Relaxed structures: Cd3SSeTe

One point defect at a time was put into Cd3SSeTe: Cd vacancy (next to 3 Se and 1 Te); Cd vacancy (next to 1 S and 3 Te); Cd interstitial. The perfect cell has 24 atoms. Its lattice was held, and the atoms relaxed.

A neutral Cd vacancy (next to 3 Se and 1 Te) in Cd3SSeTe (P3m1), 24-atom cell, relaxed in PBE (Quantum ESPRESSO):
{"group": "P3m1", "cell": {"a": 8.838, "c": 10.872}, "sites": [["Cd", "1a", 0, 0, 0.6399], ["Cd", "1c", "2/3", "1/3", 0.3392], ["Cd", "3d", 0.0168, 0.5084, 0.639], ["Cd", "3d", 0.1662, 0.3323, 0.33], ["Cd", "3d", 0.3198, 0.1599, 0.0285], ["S", "1a", 0, 0, 0.4064], ["S", "3d", 0.001, 0.5005, 0.4066], ["Se", "1c", "2/3", "1/3", 0.0916], ["Se", "3d", 0.1753, 0.3507, 0.0868], ["Te", "1b", "1/3", "2/3", 0.7757], ["Te", "3d", 0.3367, 0.1684, 0.7538]]}

A neutral Cd vacancy (next to 1 S and 3 Te) in Cd3SSeTe (P3m1), 24-atom cell, relaxed in PBE (Quantum ESPRESSO):
{"group": "P3m1", "cell": {"a": 8.838, "c": 10.872}, "sites": [["Cd", "1b", "1/3", "2/3", 0.0204], ["Cd", "1c", "2/3", "1/3", 0.3393], ["Cd", "3d", 0.1596, 0.3192, 0.3463], ["Cd", "3d", 0.3317, 0.1658, 0.0063], ["Cd", "3d", 0.5052, 0.0104, 0.6457], ["S", "1a", 0, 0, 0.4198], ["S", "3d", 0.5004, 0.0008, 0.4096], ["Se", "1c", "2/3", "1/3", 0.0877], ["Se", "3d", 0.1658, 0.3316, 0.0954], ["Te", "1b", "1/3", "2/3", 0.7522], ["Te", "3d", 0.2917, 0.1458, 0.7425]]}

A neutral Cd interstitial in Cd3SSeTe (P3m1), 24-atom cell, spin-polarized, relaxed in PBE (Quantum ESPRESSO):
{"group": "P3m1", "cell": {"a": 8.838, "c": 10.872}, "sites": [["Cd", "1a", 0, 0, 0.628], ["Cd", "1a", 0, 0, 0.9033], ["Cd", "1b", "1/3", "2/3", 0.0221], ["Cd", "1c", "2/3", "1/3", 0.3507], ["Cd", "3d", 0.0092, 0.5046, 0.6378], ["Cd", "3d", 0.1686, 0.3373, 0.3437], ["Cd", "3d", 0.3401, 0.1701, 0.0196], ["S", "1a", 0, 0, 0.3988], ["S", "3d", 0.0001, 0.5001, 0.4053], ["Se", "1c", "2/3", "1/3", 0.0992], ["Se", "3d", 0.1693, 0.3386, 0.0988], ["Te", "1b", "1/3", "2/3", 0.7557], ["Te", "3d", 0.3408, 0.1704, 0.7431]]}
